Relaxed structures: WTiNb2O8

A uniaxial stress strained WTiNb2O8 along [001]. Positive strain is tensile. Indices refer to the conventional cell of the ordered crystal (Pm). The atoms and the rest of the lattice relaxed, so that the only stress is the imposed one.

WTiNb2O8 (Pm), -1% uniaxial strain along [001], relaxed in PBEsol (VASP):
{"group": "Pm", "cell": {"a": 4.868, "b": 2.871, "c": 9.593, "beta": 90.91}, "sites": [["Nb", "1a", 0.001, 0, 0.0009], ["Nb", "1b", 0.4951, 0.5, 0.7433], ["O", "1a", 0.2871, 0, 0.8517], ["O", "1a", 0.2994, 0, 0.3594], ["O", "1a", 0.6988, 0, 0.638], ["O", "1a", 0.7132, 0, 0.1497], ["O", "1b", 0.187, 0.5, 0.598], ["O", "1b", 0.2232, 0.5, 0.1112], ["O", "1b", 0.7816, 0.5, 0.8927], ["O", "1b", 0.8085, 0.5, 0.3971], ["Ti", "1a", 0.9992, 0, 0.5004], ["W", "1b", 0.5058, 0.5, 0.2576]]}

WTiNb2O8 (Pm), -0.5% uniaxial strain along [001], relaxed in PBEsol (VASP):
{"group": "Pm", "cell": {"a": 4.852, "b": 2.869, "c": 9.642, "beta": 90.92}, "sites": [["Nb", "1a", 0.001, 0, 0.0009], ["Nb", "1b", 0.4951, 0.5, 0.7434], ["O", "1a", 0.2849, 0, 0.8509], ["O", "1a", 0.2979, 0, 0.3585], ["O", "1a", 0.7007, 0, 0.6389], ["O", "1a", 0.715, 0, 0.1505], ["O", "1b", 0.1889, 0.5, 0.5971], ["O", "1b", 0.2247, 0.5, 0.1105], ["O", "1b", 0.7797, 0.5, 0.8936], ["O", "1b", 0.8069, 0.5, 0.3978], ["Ti", "1a", 0.9992, 0, 0.5004], ["W", "1b", 0.5057, 0.5, 0.2575]]}

WTiNb2O8 (Pm), +0.5% uniaxial strain along [001], relaxed in PBEsol (VASP):
{"group": "Pm", "cell": {"a": 4.82, "b": 2.864, "c": 9.739, "beta": 90.94}, "sites": [["Nb", "1a", 0.0011, 0, 0.0008], ["Nb", "1b", 0.4951, 0.5, 0.7437], ["O", "1a", 0.2808, 0, 0.8493], ["O", "1a", 0.295, 0, 0.3568], ["O", "1a", 0.7044, 0, 0.6408], ["O", "1a", 0.7186, 0, 0.152], ["O", "1b", 0.1925, 0.5, 0.5954], ["O", "1b", 0.2276, 0.5, 0.1093], ["O", "1b", 0.7761, 0.5, 0.8952], ["O", "1b", 0.8039, 0.5, 0.3992], ["Ti", "1a", 0.9992, 0, 0.5004], ["W", "1b", 0.5057, 0.5, 0.2572]]}

WTiNb2O8 (Pm), +1% uniaxial strain along [001], relaxed in PBEsol (VASP):
{"group": "Pm", "cell": {"a": 4.803, "b": 2.862, "c": 9.787, "beta": 90.95}, "sites": [["Nb", "1a", 0.0011, 0, 0.0008], ["Nb", "1b", 0.4951, 0.5, 0.7438], ["O", "1a", 0.2789, 0, 0.8487], ["O", "1a", 0.2935, 0, 0.356], ["O", "1a", 0.7062, 0, 0.6417], ["O", "1a", 0.7203, 0, 0.1526], ["O", "1b", 0.1943, 0.5, 0.5946], ["O", "1b", 0.2289, 0.5, 0.1087], ["O", "1b", 0.7744, 0.5, 0.8959], ["O", "1b", 0.8024, 0.5, 0.3998], ["Ti", "1a", 0.9992, 0, 0.5004], ["W", "1b", 0.5057, 0.5, 0.2571]]}

WTiNb2O8 (Pm), +1% uniaxial strain along [001], other dimensions held, relaxed in PBEsol (VASP):
{"group": "Pm", "cell": {"a": 4.837, "b": 2.866, "c": 9.787, "beta": 90.94}, "sites": [["Nb", "1a", 0.0012, 0, 0.0008], ["Nb", "1b", 0.4952, 0.5, 0.7439], ["O", "1a", 0.2812, 0, 0.8495], ["O", "1a", 0.2954, 0, 0.3565], ["O", "1a", 0.7038, 0, 0.6411], ["O", "1a", 0.7186, 0, 0.1519], ["O", "1b", 0.1922, 0.5, 0.5953], ["O", "1b", 0.2276, 0.5, 0.1094], ["O", "1b", 0.7766, 0.5, 0.895], ["O", "1b", 0.8033, 0.5, 0.3991], ["Ti", "1a", 0.999, 0, 0.5004], ["W", "1b", 0.5058, 0.5, 0.257]]}
